Gd2PrCu2 (R-3)

The starting structure is that of Pr3Pt2 (R-3), with the Pr on one of its sites replaced by Gd, and Pt replaced by Cu.

VASP relaxed the atoms and the lattice in PBE+U, with PBE PAW potentials (Cu, Pr_3, Gd), a 520 eV cutoff, Gaussian smearing of 0.1 eV, U = 6 eV on Gd f and 4×4×4 k-points along the computed cell's own vectors. The spins are collinear and spin–orbit coupling is left out, so no moment has an orbital part. An atom's moment is the part within a sphere round it, so the atoms' moments needn't add up to the cell's. In a test, a search of spin orders like the one below ended with antiparallel spins for three in four known antiferromagnets, and with parallel ones for seven in eight ferromagnets.

Computing times, on virtual CPUs of a shared Intel Xeon server
Method | k-points | Work | Runs | Total CPU time
PBE+U (VASP) | 4×4×4 | 1 cell of 15 atoms, relaxed | 5 | 28 h
A total includes any relaxation, mostly from another method's geometry, and further runs for band edges, spin states, other properties or references, whose cells and meshes can differ.

The 4f electrons of Pr are frozen in the core, as in Pr³⁺, so no computed moment includes theirs. By Hund's rules the free ion has 3.2 μB, from spin and orbit together, and a crystal's field can lower that. The PBE+U formation energy is against the pure elements, each relaxed by the same method, and has no fitted corrections. In a test on known compounds, such values lay typically 0.05 eV per atom from measured enthalpies, and over 0.18 in one case of ten. It doesn't show whether the crystal is stable against other compounds.

The crystal is trigonal, R-3 (No. 148, hexagonal axes), with a = 9.003 Å, c = 16.340 Å. These and the sites are of the conventional cell, and the computed one has 15 atoms.

Element | Site | Position | Spin moment in PBE+U, without the 4f electrons of Pr (μB)
Cu | 18f | 0.3071, 0.2476, 0.1053 | 0.03
Pr | 3a | 0, 0, 0 | 0.09
Pr | 6c | 0, 0, 0.2180 | 0.16
Gd | 18f | 0.1029, 0.4214, 0.0744 | 7.09

Property | Method and value
Net spin moment of the 15-atom cell, without the 4f electrons of Pr | PBE+U gives 48.04 μB
Formation energy | PBE+U gives −0.095 eV/atom
Volume | PBE+U gives 25.49 Å³ per atom

In PBE+U the state given has parallel spins, and no gap or one of under 0.1 eV. Its spins started with sizes of 7 μB on Gd. The crystal was first relaxed from a start with parallel spins, and two other patterns of signs were then tried at that geometry. The first state is the one given. The nearest other had antiparallel spins that don't cancel, with a net moment of 32.01 μB for this cell, and lay 17 meV per atom of Gd above it. An order that wasn't tried may lie lower. The relaxation kept the symmetry of the atoms and their starting spins. Any distortions of under 0.02 Å were then averaged out.